Relaxed structures: La2PtAl3

In La2PtAl3, one Al atom in 12 was replaced by In or Pb. All runs used one cell of 24 atoms, in which the atoms and the lattice relaxed.

La2PtAl3 (R-3m), relaxed in HSE06:
{"group": "R-3m", "cell": {"a": 5.674, "c": 13.676}, "sites": [["Al", "9d", 0, 0.5, 0.5], ["La", "6c", 0, 0, 0.3754], ["Pt", "3a", 0, 0, 0]]}

In substituting for Al in La2PtAl3 (R-3m), 1 in 12, relaxed in r2SCAN:
{"group": "C2/m", "cell": {"a": 11.322, "b": 11.361, "c": 8.016, "beta": 90.87}, "sites": [["Al", "2a", 0, 0, 0], ["Al", "4f", 0.25, 0.25, 0.5], ["Al", "8j", 0.1245, 0.1249, 0.7504], ["Al", "8j", 0.1269, 0.3729, 0.7442], ["In", "2b", 0, 0.5, 0], ["La", "4i", 0.1241, 0, 0.3767], ["La", "4i", 0.1276, 0.5, 0.3772], ["La", "8j", 0.1257, 0.2483, 0.126], ["Pt", "4h", 0, 0.2507, 0.5], ["Pt", "4i", 0.2389, 0, 0.0025]]}

In substituting for Al in La2PtAl3 (R-3m), 1 in 12, relaxed in PBEsol:
{"group": "C2/m", "cell": {"a": 11.199, "b": 11.27, "c": 7.938, "beta": 91.21}, "sites": [["Al", "2a", 0, 0, 0], ["Al", "4f", 0.25, 0.25, 0.5], ["Al", "8j", 0.1246, 0.1251, 0.7506], ["Al", "8j", 0.1272, 0.3735, 0.745], ["In", "2b", 0, 0.5, 0], ["La", "4i", 0.1237, 0, 0.3768], ["La", "4i", 0.1276, 0.5, 0.3768], ["La", "8j", 0.1255, 0.2483, 0.1265], ["Pt", "4h", 0, 0.2506, 0.5], ["Pt", "4i", 0.2399, 0, 0.0037]]}

In substituting for Al in La2PtAl3 (R-3m), 1 in 12, relaxed in HSE06:
{"group": "C2/m", "cell": {"a": 11.307, "b": 11.382, "c": 8.021, "beta": 91.1}, "sites": [["Al", "2a", 0, 0, 0], ["Al", "4f", 0.25, 0.25, 0.5], ["Al", "8j", 0.1244, 0.125, 0.7505], ["Al", "8j", 0.1266, 0.3729, 0.7442], ["In", "2b", 0, 0.5, 0], ["La", "4i", 0.124, 0, 0.3767], ["La", "4i", 0.128, 0.5, 0.3773], ["La", "8j", 0.1257, 0.2481, 0.1259], ["Pt", "4h", 0, 0.2505, 0.5], ["Pt", "4i", 0.239, 0, 0.0024]]}

Pb substituting for Al in La2PtAl3 (R-3m), 1 in 12, relaxed in r2SCAN:
{"group": "C2/m", "cell": {"a": 11.383, "b": 11.373, "c": 8.043, "beta": 91.87}, "sites": [["Al", "2a", 0, 0, 0], ["Al", "4f", 0.25, 0.25, 0.5], ["Al", "8j", 0.1249, 0.125, 0.752], ["Al", "8j", 0.1305, 0.3714, 0.7385], ["La", "4i", 0.1233, 0, 0.3787], ["La", "4i", 0.1293, 0.5, 0.3767], ["La", "8j", 0.1239, 0.2491, 0.1264], ["Pb", "2b", 0, 0.5, 0], ["Pt", "4h", 0, 0.2504, 0.5], ["Pt", "4i", 0.233, 0, 0.0096]]}

Pb substituting for Al in La2PtAl3 (R-3m), 1 in 12, relaxed in PBEsol:
{"group": "C2/m", "cell": {"a": 11.259, "b": 11.281, "c": 7.965, "beta": 92.08}, "sites": [["Al", "2a", 0, 0, 0], ["Al", "4f", 0.25, 0.25, 0.5], ["Al", "8j", 0.1252, 0.1251, 0.7519], ["Al", "8j", 0.1307, 0.3722, 0.7399], ["La", "4i", 0.1228, 0, 0.3786], ["La", "4i", 0.1291, 0.5, 0.3767], ["La", "8j", 0.1236, 0.2491, 0.1269], ["Pb", "2b", 0, 0.5, 0], ["Pt", "4h", 0, 0.2503, 0.5], ["Pt", "4i", 0.2343, 0, 0.01]]}

Pb substituting for Al in La2PtAl3 (R-3m), 1 in 12, relaxed in HSE06:
{"group": "C2/m", "cell": {"a": 11.378, "b": 11.384, "c": 8.041, "beta": 92.08}, "sites": [["Al", "2a", 0, 0, 0], ["Al", "4f", 0.25, 0.25, 0.5], ["Al", "8j", 0.1251, 0.1251, 0.7523], ["Al", "8j", 0.1306, 0.3716, 0.7387], ["La", "4i", 0.1227, 0, 0.3785], ["La", "4i", 0.1294, 0.5, 0.3767], ["La", "8j", 0.1236, 0.249, 0.1268], ["Pb", "2b", 0, 0.5, 0], ["Pt", "4h", 0, 0.2498, 0.5], ["Pt", "4i", 0.2338, 0, 0.0099]]}
